Relaxed structures: ZrAs

Hydrostatic pressure was applied to ZrAs. The atoms and the lattice relaxed at each pressure.

ZrAs (P63/mmc), relaxed in optPBE-vdW (VASP):
{"group": "P6_3/mmc", "cell": {"a": 3.853, "c": 12.993}, "sites": [["As", "2a", 0, 0, 0], ["As", "2c", "1/3", "2/3", 0.25], ["Zr", "4f", "1/3", "2/3", 0.6166]]}

ZrAs (P63/mmc), relaxed in SCAN (VASP):
{"group": "P6_3/mmc", "cell": {"a": 3.817, "c": 12.873}, "sites": [["As", "2a", 0, 0, 0], ["As", "2c", "1/3", "2/3", 0.25], ["Zr", "4f", "1/3", "2/3", 0.6163]]}

ZrAs (P63/mmc), relaxed in HSE06 (our DFT code):
{"group": "P6_3/mmc", "cell": {"a": 3.807, "c": 12.864}, "sites": [["As", "2a", 0, 0, 0], ["As", "2c", "1/3", "2/3", 0.25], ["Zr", "4f", "1/3", "2/3", 0.6162]]}

ZrAs (P63/mmc), at 2.5 GPa, relaxed in r2SCAN (our DFT code):
{"group": "P6_3/mmc", "cell": {"a": 3.803, "c": 12.834}, "sites": [["As", "2a", 0, 0, 0], ["As", "2c", "1/3", "2/3", 0.25], ["Zr", "4f", "1/3", "2/3", 0.6167]]}

ZrAs (P63/mmc), at 2.5 GPa, relaxed in PBEsol (our DFT code):
{"group": "P6_3/mmc", "cell": {"a": 3.754, "c": 12.773}, "sites": [["As", "2a", 0, 0, 0], ["As", "2c", "1/3", "2/3", 0.25], ["Zr", "4f", "1/3", "2/3", 0.6165]]}

ZrAs (P63/mmc), at 2.5 GPa, relaxed in LDA (VASP):
{"group": "P6_3/mmc", "cell": {"a": 3.738, "c": 12.707}, "sites": [["As", "2a", 0, 0, 0], ["As", "2c", "1/3", "2/3", 0.25], ["Zr", "4f", "1/3", "2/3", 0.6165]]}

ZrAs (P63/mmc), at 2.5 GPa, relaxed in optPBE-vdW (VASP):
{"group": "P6_3/mmc", "cell": {"a": 3.823, "c": 12.929}, "sites": [["As", "2a", 0, 0, 0], ["As", "2c", "1/3", "2/3", 0.25], ["Zr", "4f", "1/3", "2/3", 0.6167]]}

ZrAs (P63/mmc), at 2.5 GPa, relaxed in HSE06 (our DFT code):
{"group": "P6_3/mmc", "cell": {"a": 3.781, "c": 12.804}, "sites": [["As", "2a", 0, 0, 0], ["As", "2c", "1/3", "2/3", 0.25], ["Zr", "4f", "1/3", "2/3", 0.6163]]}

ZrAs (P63/mmc), at 5 GPa, relaxed in r2SCAN (our DFT code):
{"group": "P6_3/mmc", "cell": {"a": 3.778, "c": 12.779}, "sites": [["As", "2a", 0, 0, 0], ["As", "2c", "1/3", "2/3", 0.25], ["Zr", "4f", "1/3", "2/3", 0.6168]]}

ZrAs (P63/mmc), at 5 GPa, relaxed in PBEsol (our DFT code):
{"group": "P6_3/mmc", "cell": {"a": 3.73, "c": 12.718}, "sites": [["As", "2a", 0, 0, 0], ["As", "2c", "1/3", "2/3", 0.25], ["Zr", "4f", "1/3", "2/3", 0.6166]]}

ZrAs (P63/mmc), at 5 GPa, relaxed in LDA (VASP):
{"group": "P6_3/mmc", "cell": {"a": 3.714, "c": 12.66}, "sites": [["As", "2a", 0, 0, 0], ["As", "2c", "1/3", "2/3", 0.25], ["Zr", "4f", "1/3", "2/3", 0.6166]]}

ZrAs (P63/mmc), at 5 GPa, relaxed in optPBE-vdW (VASP):
{"group": "P6_3/mmc", "cell": {"a": 3.795, "c": 12.87}, "sites": [["As", "2a", 0, 0, 0], ["As", "2c", "1/3", "2/3", 0.25], ["Zr", "4f", "1/3", "2/3", 0.6168]]}

ZrAs (P63/mmc), at 5 GPa, relaxed in HSE06 (our DFT code):
{"group": "P6_3/mmc", "cell": {"a": 3.756, "c": 12.75}, "sites": [["As", "2a", 0, 0, 0], ["As", "2c", "1/3", "2/3", 0.25], ["Zr", "4f", "1/3", "2/3", 0.6164]]}

ZrAs (P63/mmc), at 10 GPa, relaxed in r2SCAN (our DFT code):
{"group": "P6_3/mmc", "cell": {"a": 3.732, "c": 12.681}, "sites": [["As", "2a", 0, 0, 0], ["As", "2c", "1/3", "2/3", 0.25], ["Zr", "4f", "1/3", "2/3", 0.6169]]}

ZrAs (P63/mmc), at 10 GPa, relaxed in PBEsol (our DFT code):
{"group": "P6_3/mmc", "cell": {"a": 3.685, "c": 12.626}, "sites": [["As", "2a", 0, 0, 0], ["As", "2c", "1/3", "2/3", 0.25], ["Zr", "4f", "1/3", "2/3", 0.6167]]}

ZrAs (P63/mmc), at 10 GPa, relaxed in LDA (VASP):
{"group": "P6_3/mmc", "cell": {"a": 3.671, "c": 12.572}, "sites": [["As", "2a", 0, 0, 0], ["As", "2c", "1/3", "2/3", 0.25], ["Zr", "4f", "1/3", "2/3", 0.6168]]}

ZrAs (P63/mmc), at 10 GPa, relaxed in optPBE-vdW (VASP):
{"group": "P6_3/mmc", "cell": {"a": 3.746, "c": 12.767}, "sites": [["As", "2a", 0, 0, 0], ["As", "2c", "1/3", "2/3", 0.25], ["Zr", "4f", "1/3", "2/3", 0.6169]]}

ZrAs (P63/mmc), at 10 GPa, relaxed in SCAN (VASP):
{"group": "P6_3/mmc", "cell": {"a": 3.718, "c": 12.661}, "sites": [["As", "2a", 0, 0, 0], ["As", "2c", "1/3", "2/3", 0.25], ["Zr", "4f", "1/3", "2/3", 0.6166]]}

ZrAs (P63/mmc), at 10 GPa, relaxed in HSE06 (our DFT code):
{"group": "P6_3/mmc", "cell": {"a": 3.711, "c": 12.655}, "sites": [["As", "2a", 0, 0, 0], ["As", "2c", "1/3", "2/3", 0.25], ["Zr", "4f", "1/3", "2/3", 0.6165]]}
